Relaxed structures: Ta3WSi2

Shear strain was applied to Ta3WSi2 between [001] and [010]. The strain is the decrease of the right angle between them, in hundredths of a radian. Indices refer to the conventional cell of the ordered crystal (C2). On the tetragonal axes of the simpler crystal in which Ta and W aren't told apart, [001] is of the type <101> and [010] is of the type <100>. Only the atoms relaxed in the strained cells.

Ta3WSi2 (C2), relaxed in r2SCAN (VASP):
{"group": "C2", "cell": {"a": 7.919, "b": 6.106, "c": 7.911, "beta": 100.97}, "sites": [["Si", "2a", 0, 0.3743, 0], ["Si", "2b", 0, 0.8715, 0.5], ["Si", "4c", 0.2492, 0.8723, 0.7462], ["Ta", "4c", 0.0437, 0.7083, 0.2098], ["Ta", "4c", 0.0463, 0.2169, 0.7011], ["Ta", "4c", 0.2047, 0.0366, 0.0404], ["W", "4c", 0.2128, 0.5429, 0.5418]]}

Ta3WSi2 (C2), +1.2% shear strain between [001] and [010], relaxed in r2SCAN (VASP):
12
Lattice="-0.7681 -3.0572 -3.8877 -0.7315 3.0482 -3.8877 7.9107 0.0475 0.0076" pbc="T T T"
Ta 6.399 0.259 -6.182
Si 0.881 -0.772 -5.833
W 3.219 0.283 -5.543
Ta 4.716 -1.703 -4.238
Ta 0.852 1.274 -4.219
Si 7.154 -0.725 -3.884
Si 3.216 2.287 -3.887
Ta 1.673 -1.716 -3.521
Ta 5.576 1.309 -3.535
W 3.196 0.279 -2.234
Si 5.527 -0.747 -1.929
Ta 0.014 0.227 -1.597

Ta3WSi2 (C2), +1.2% shear strain between [001] and [010], relaxed in PBE (VASP):
12
Lattice="-0.7678 -3.0685 -3.9069 -0.731 3.0596 -3.9069 7.9469 0.0477 -0.0001" pbc="T T T"
Ta 6.432 0.258 -6.221
Si 0.889 -0.775 -5.862
W 3.241 0.281 -5.573
Ta 4.742 -1.708 -4.265
Ta 0.858 1.282 -4.242
Si 7.191 -0.727 -3.911
Si 3.235 2.297 -3.91
Ta 5.607 1.316 -3.558
Ta 1.684 -1.721 -3.539
W 3.21 0.277 -2.252
Si 5.556 -0.749 -1.945
Ta 0.018 0.226 -1.604

Ta3WSi2 (C2), +2.4% shear strain between [001] and [010], relaxed in r2SCAN (VASP):
12
Lattice="-0.7864 -3.0617 -3.8877 -0.7132 3.0438 -3.8877 7.9107 0.095 0.0076" pbc="T T T"
Ta 6.399 0.294 -6.187
Si 0.879 -0.764 -5.83
W 3.222 0.303 -5.548
Ta 4.704 -1.677 -4.233
Ta 0.86 1.277 -4.213
Si 7.147 -0.683 -3.887
Si 3.227 2.305 -3.89
Ta 1.662 -1.703 -3.518
Ta 5.585 1.346 -3.53
W 3.196 0.296 -2.239
Si 5.526 -0.713 -1.926
Ta 0.016 0.23 -1.603

Ta3WSi2 (C2), +2.4% shear strain between [001] and [010], relaxed in PBE (VASP):
12
Lattice="-0.7862 -3.073 -3.9069 -0.7126 3.0551 -3.9069 7.9469 0.0954 -0.0001" pbc="T T T"
Ta 6.432 0.293 -6.226
Si 0.888 -0.767 -5.859
W 3.243 0.302 -5.578
Ta 4.731 -1.682 -4.26
Ta 0.866 1.285 -4.235
Si 7.184 -0.685 -3.914
Si 3.245 2.315 -3.913
Ta 5.616 1.353 -3.552
Ta 1.674 -1.708 -3.536
W 3.211 0.294 -2.257
Si 5.554 -0.716 -1.942
Ta 0.019 0.229 -1.611

Ta3WSi2 (C2), +3.6% shear strain between [001] and [010], relaxed in r2SCAN (VASP):
12
Lattice="-0.8047 -3.0662 -3.8877 -0.6949 3.0393 -3.8876 7.9107 0.1425 0.0076" pbc="T T T"
Ta 6.4 0.329 -6.19
Si 0.877 -0.756 -5.828
W 3.224 0.323 -5.552
Ta 4.693 -1.651 -4.229
Ta 0.867 1.28 -4.207
Si 7.141 -0.641 -3.889
Si 3.237 2.323 -3.892
Ta 1.651 -1.69 -3.515
Ta 5.594 1.383 -3.525
W 3.198 0.312 -2.243
Si 5.524 -0.68 -1.924
Ta 0.017 0.233 -1.608

Ta3WSi2 (C2), +3.6% shear strain between [001] and [010], relaxed in PBE (VASP):
12
Lattice="-0.8046 -3.0775 -3.9069 -0.6943 3.0506 -3.9069 7.9469 0.143 -0.0001" pbc="T T T"
Ta 6.432 0.328 -6.229
Si 0.886 -0.759 -5.857
W 3.245 0.322 -5.582
Ta 4.719 -1.656 -4.256
Ta 0.874 1.287 -4.23
Si 7.177 -0.644 -3.915
Si 3.256 2.332 -3.916
Ta 1.663 -1.695 -3.533
Ta 5.625 1.391 -3.547
W 3.212 0.31 -2.261
Si 5.552 -0.682 -1.94
Ta 0.021 0.232 -1.615
